Relaxed structures: TiMoReSe6

In TiMoReSe6, every Se atom was replaced by S or Te. Each began in the structure of TiMoReSe6, and the atoms and the lattice relaxed within its symmetry.

TiMoReSe6 (P3m1), spin-polarized, unstable to distortion according to a learned potential, relaxed in rVV10:
{"group": "P3m1", "cell": {"a": 3.446, "c": 18.881}, "sites": [["Mo", "1a", 0, 0, 0.6675], ["Re", "1c", "2/3", "1/3", 0.003], ["Se", "1a", 0, 0, 0.2427], ["Se", "1a", 0, 0, 0.4164], ["Se", "1b", "1/3", "2/3", 0.0881], ["Se", "1b", "1/3", "2/3", 0.9187], ["Se", "1c", "2/3", "1/3", 0.5795], ["Se", "1c", "2/3", "1/3", 0.7549], ["Ti", "1b", "1/3", "2/3", 0.3303]]}

TiMoReS6 (P3m1), spin-polarized, unstable to distortion according to a learned potential, relaxed in r2SCAN+rVV10:
{"group": "P3m1", "cell": {"a": 3.25, "c": 17.912}, "sites": [["Mo", "1a", 0, 0, 0.6674], ["Re", "1c", "2/3", "1/3", 0.0036], ["S", "1a", 0, 0, 0.2445], ["S", "1a", 0, 0, 0.4136], ["S", "1b", "1/3", "2/3", 0.086], ["S", "1b", "1/3", "2/3", 0.9217], ["S", "1c", "2/3", "1/3", 0.5817], ["S", "1c", "2/3", "1/3", 0.7527], ["Ti", "1b", "1/3", "2/3", 0.3297]]}

TiMoReS6 (P3m1), spin-polarized, unstable to distortion according to a learned potential, relaxed in rVV10:
{"group": "P3m1", "cell": {"a": 3.294, "c": 17.845}, "sites": [["Mo", "1a", 0, 0, 0.6674], ["Re", "1c", "2/3", "1/3", 0.0037], ["S", "1a", 0, 0, 0.2433], ["S", "1a", 0, 0, 0.4144], ["S", "1b", "1/3", "2/3", 0.0879], ["S", "1b", "1/3", "2/3", 0.9203], ["S", "1c", "2/3", "1/3", 0.5802], ["S", "1c", "2/3", "1/3", 0.7541], ["Ti", "1b", "1/3", "2/3", 0.3298]]}

TiMoReTe6 (P3m1), unstable to distortion according to a learned potential, relaxed in rVV10:
{"group": "P3m1", "cell": {"a": 3.709, "c": 20.519}, "sites": [["Mo", "1a", 0, 0, 0.6681], ["Re", "1c", "2/3", "1/3", 0.0015], ["Te", "1a", 0, 0, 0.2427], ["Te", "1a", 0, 0, 0.4184], ["Te", "1b", "1/3", "2/3", 0.0847], ["Te", "1b", "1/3", "2/3", 0.9189], ["Te", "1c", "2/3", "1/3", 0.5808], ["Te", "1c", "2/3", "1/3", 0.7547], ["Ti", "1b", "1/3", "2/3", 0.3312]]}

TiMoReS6 (P3m1), held on the lattice of TiMoReSe6, spin-polarized, relaxed in r2SCAN+rVV10:
{"group": "P3m1", "cell": {"a": 3.39, "c": 18.912}, "sites": [["Mo", "1a", 0, 0, 0.6679], ["Re", "1c", "2/3", "1/3", 0.006], ["S", "1a", 0, 0, 0.2475], ["S", "1a", 0, 0, 0.405], ["S", "1b", "1/3", "2/3", 0.0813], ["S", "1b", "1/3", "2/3", 0.931], ["S", "1c", "2/3", "1/3", 0.5886], ["S", "1c", "2/3", "1/3", 0.747], ["Ti", "1b", "1/3", "2/3", 0.3268]]}

TiMoReS6 (P3m1), held on the lattice of TiMoReSe6, spin-polarized, relaxed in rVV10:
{"group": "P3m1", "cell": {"a": 3.446, "c": 18.88}, "sites": [["Mo", "1a", 0, 0, 0.6671], ["Re", "1c", "2/3", "1/3", 0.0065], ["S", "1a", 0, 0, 0.2469], ["S", "1a", 0, 0, 0.4059], ["S", "1b", "1/3", "2/3", 0.0831], ["S", "1b", "1/3", "2/3", 0.9304], ["S", "1c", "2/3", "1/3", 0.5866], ["S", "1c", "2/3", "1/3", 0.7474], ["Ti", "1b", "1/3", "2/3", 0.3272]]}
